Relaxed structures: BeLa3LuS7

In BeLa3LuS7, one S atom in 14 (site 1 of 3) was replaced by P, Br or Sb. All runs used one cell of 24 atoms, in which the atoms and the lattice relaxed.

BeLa3LuS7 (P63), relaxed in r2SCAN (VASP):
{"group": "P6_3", "cell": {"a": 10.264, "c": 6.224}, "sites": [["Be", "2b", "1/3", "2/3", 0.5987], ["La", "6c", 0.1402, 0.7432, 0.0101], ["Lu", "2a", 0, 0, 0.2116], ["S", "2b", "1/3", "2/3", 0.2516], ["S", "6c", 0.0856, 0.8487, 0.4598], ["S", "6c", 0.1147, 0.5207, 0.7299]]}

BeLa3LuS7 (P63), relaxed in PBEsol (VASP):
{"group": "P6_3", "cell": {"a": 10.112, "c": 6.109}, "sites": [["Be", "2b", "1/3", "2/3", 0.5961], ["La", "6c", 0.1414, 0.7464, 0.0055], ["Lu", "2a", 0, 0, 0.2196], ["S", "2b", "1/3", "2/3", 0.2467], ["S", "6c", 0.0862, 0.8457, 0.4688], ["S", "6c", 0.1118, 0.5198, 0.7253]]}

BeLa3LuS7 (P63), relaxed in SOGGA (VASP):
{"group": "P6_3", "cell": {"a": 10.065, "c": 6.068}, "sites": [["Be", "2b", "1/3", "2/3", 0.5953], ["La", "6c", 0.1425, 0.748, 0.0034], ["Lu", "2a", 0, 0, 0.223], ["S", "2b", "1/3", "2/3", 0.2447], ["S", "6c", 0.087, 0.8451, 0.4728], ["S", "6c", 0.1105, 0.5198, 0.7233]]}

P substituting for S (site 1 of 3) in BeLa3LuS7 (P63), 1 in 14, spin-polarized, relaxed in r2SCAN (VASP):
{"group": "P3", "cell": {"a": 10.267, "c": 6.269}, "sites": [["Be", "1a", 0, 0, 0.6103], ["Be", "1b", "1/3", "2/3", 0.098], ["La", "3d", 0.0638, 0.4726, 0.5093], ["La", "3d", 0.272, 0.1956, 0.0061], ["Lu", "1c", "2/3", "1/3", 0.2089], ["Lu", "1c", "2/3", "1/3", 0.7084], ["P", "1a", 0, 0, 0.2659], ["S", "1b", "1/3", "2/3", 0.7519], ["S", "3d", 0.0718, 0.22, 0.7351], ["S", "3d", 0.187, 0.7382, 0.2307], ["S", "3d", 0.4301, 0.2477, 0.456], ["S", "3d", 0.5162, 0.097, 0.9558]]}

P substituting for S (site 1 of 3) in BeLa3LuS7 (P63), 1 in 14, spin-polarized, relaxed in PBEsol (VASP):
{"group": "P3", "cell": {"a": 10.111, "c": 6.146}, "sites": [["Be", "1a", 0, 0, 0.6085], ["Be", "1b", "1/3", "2/3", 0.0948], ["La", "3d", 0.0615, 0.4737, 0.5044], ["La", "3d", 0.2735, 0.1937, 0.0023], ["Lu", "1c", "2/3", "1/3", 0.2174], ["Lu", "1c", "2/3", "1/3", 0.7172], ["P", "1a", 0, 0, 0.2585], ["S", "1b", "1/3", "2/3", 0.7464], ["S", "3d", 0.0742, 0.2231, 0.7296], ["S", "3d", 0.1862, 0.7405, 0.2257], ["S", "3d", 0.4264, 0.2475, 0.4656], ["S", "3d", 0.5128, 0.0933, 0.9656]]}

P substituting for S (site 1 of 3) in BeLa3LuS7 (P63), 1 in 14, spin-polarized, relaxed in SOGGA (VASP):
{"group": "P3", "cell": {"a": 10.055, "c": 6.105}, "sites": [["Be", "1b", "1/3", "2/3", 0.3912], ["Be", "1c", "2/3", "1/3", 0.9055], ["La", "3d", 0.1416, 0.3928, 0.9992], ["La", "3d", 0.3944, 0.2523, 0.4973], ["Lu", "1a", 0, 0, 0.2801], ["Lu", "1a", 0, 0, 0.7799], ["P", "1b", "1/3", "2/3", 0.7428], ["S", "1c", "2/3", "1/3", 0.2549], ["S", "3d", 0.0871, 0.242, 0.5311], ["S", "3d", 0.1085, 0.5903, 0.2727], ["S", "3d", 0.2416, 0.1543, 0.031], ["S", "3d", 0.5197, 0.1105, 0.7764]]}

Br substituting for S (site 1 of 3) in BeLa3LuS7 (P63), 1 in 14, spin-polarized, relaxed in r2SCAN (VASP):
{"group": "P3", "cell": {"a": 10.394, "c": 6.067}, "sites": [["Be", "1b", "1/3", "2/3", 0.3538], ["Be", "1c", "2/3", "1/3", 0.9091], ["Br", "1b", "1/3", "2/3", 0.7423], ["La", "3d", 0.1199, 0.3774, 0.008], ["La", "3d", 0.3942, 0.2576, 0.4989], ["Lu", "1a", 0, 0, 0.287], ["Lu", "1a", 0, 0, 0.7835], ["S", "1c", "2/3", "1/3", 0.2598], ["S", "3d", 0.0837, 0.2407, 0.5361], ["S", "3d", 0.1177, 0.6012, 0.2591], ["S", "3d", 0.2388, 0.1564, 0.037], ["S", "3d", 0.5186, 0.1169, 0.7749]]}

Br substituting for S (site 1 of 3) in BeLa3LuS7 (P63), 1 in 14, spin-polarized, relaxed in PBEsol (VASP):
{"group": "P3", "cell": {"a": 10.257, "c": 5.947}, "sites": [["Be", "1a", 0, 0, 0.6401], ["Be", "1c", "2/3", "1/3", 0.0887], ["Br", "1a", 0, 0, 0.2526], ["La", "3d", 0.0777, 0.2902, 0.9878], ["La", "3d", 0.4699, 0.4108, 0.4968], ["Lu", "1b", "1/3", "2/3", 0.2248], ["Lu", "1b", "1/3", "2/3", 0.7217], ["S", "1c", "2/3", "1/3", 0.7339], ["S", "3d", 0.0919, 0.5851, 0.9724], ["S", "3d", 0.1731, 0.4236, 0.4731], ["S", "3d", 0.2182, 0.1518, 0.7361], ["S", "3d", 0.4479, 0.1841, 0.2207]]}

Br substituting for S (site 1 of 3) in BeLa3LuS7 (P63), 1 in 14, spin-polarized, relaxed in SOGGA (VASP):
{"group": "P3", "cell": {"a": 10.209, "c": 5.917}, "sites": [["Be", "1b", "1/3", "2/3", 0.3604], ["Be", "1c", "2/3", "1/3", 0.9113], ["Br", "1b", "1/3", "2/3", 0.7484], ["La", "3d", 0.1217, 0.3763, 0.0131], ["La", "3d", 0.3919, 0.2546, 0.5043], ["Lu", "1a", 0, 0, 0.2763], ["Lu", "1a", 0, 0, 0.7734], ["S", "1c", "2/3", "1/3", 0.2674], ["S", "3d", 0.0833, 0.244, 0.5248], ["S", "3d", 0.114, 0.5994, 0.2653], ["S", "3d", 0.2425, 0.1604, 0.0254], ["S", "3d", 0.5173, 0.1135, 0.7804]]}

Sb substituting for S (site 1 of 3) in BeLa3LuS7 (P63), 1 in 14, spin-polarized, relaxed in r2SCAN (VASP):
{"group": "P3", "cell": {"a": 10.339, "c": 6.352}, "sites": [["Be", "1a", 0, 0, 0.6533], ["Be", "1b", "1/3", "2/3", 0.0986], ["La", "3d", 0.065, 0.4669, 0.5052], ["La", "3d", 0.2822, 0.2094, 0.9922], ["Lu", "1c", "2/3", "1/3", 0.2046], ["Lu", "1c", "2/3", "1/3", 0.7013], ["S", "1b", "1/3", "2/3", 0.7506], ["S", "3d", 0.0665, 0.2202, 0.749], ["S", "3d", 0.1835, 0.7306, 0.233], ["S", "3d", 0.4324, 0.2508, 0.45], ["S", "3d", 0.5148, 0.1002, 0.9488], ["Sb", "1a", 0, 0, 0.2794]]}

Sb substituting for S (site 1 of 3) in BeLa3LuS7 (P63), 1 in 14, spin-polarized, relaxed in PBEsol (VASP):
{"group": "P3", "cell": {"a": 10.211, "c": 6.181}, "sites": [["Be", "1a", 0, 0, 0.6547], ["Be", "1b", "1/3", "2/3", 0.0894], ["La", "3d", 0.0619, 0.4652, 0.4949], ["La", "3d", 0.2857, 0.2124, 0.986], ["Lu", "1c", "2/3", "1/3", 0.2193], ["Lu", "1c", "2/3", "1/3", 0.7164], ["S", "1b", "1/3", "2/3", 0.7386], ["S", "3d", 0.0658, 0.221, 0.7415], ["S", "3d", 0.1821, 0.7307, 0.2242], ["S", "3d", 0.4295, 0.255, 0.4662], ["S", "3d", 0.508, 0.097, 0.9659], ["Sb", "1a", 0, 0, 0.2684]]}

Sb substituting for S (site 1 of 3) in BeLa3LuS7 (P63), 1 in 14, spin-polarized, relaxed in SOGGA (VASP):
{"group": "P3", "cell": {"a": 10.166, "c": 6.138}, "sites": [["Be", "1a", 0, 0, 0.656], ["Be", "1c", "2/3", "1/3", 0.0872], ["La", "3d", 0.0742, 0.2863, 0.984], ["La", "3d", 0.4654, 0.4042, 0.4919], ["Lu", "1b", "1/3", "2/3", 0.2228], ["Lu", "1b", "1/3", "2/3", 0.7201], ["S", "1c", "2/3", "1/3", 0.7357], ["S", "3d", 0.0958, 0.5888, 0.9701], ["S", "3d", 0.1734, 0.4282, 0.4701], ["S", "3d", 0.2222, 0.1557, 0.7398], ["S", "3d", 0.4504, 0.1819, 0.2217], ["Sb", "1a", 0, 0, 0.2679]]}
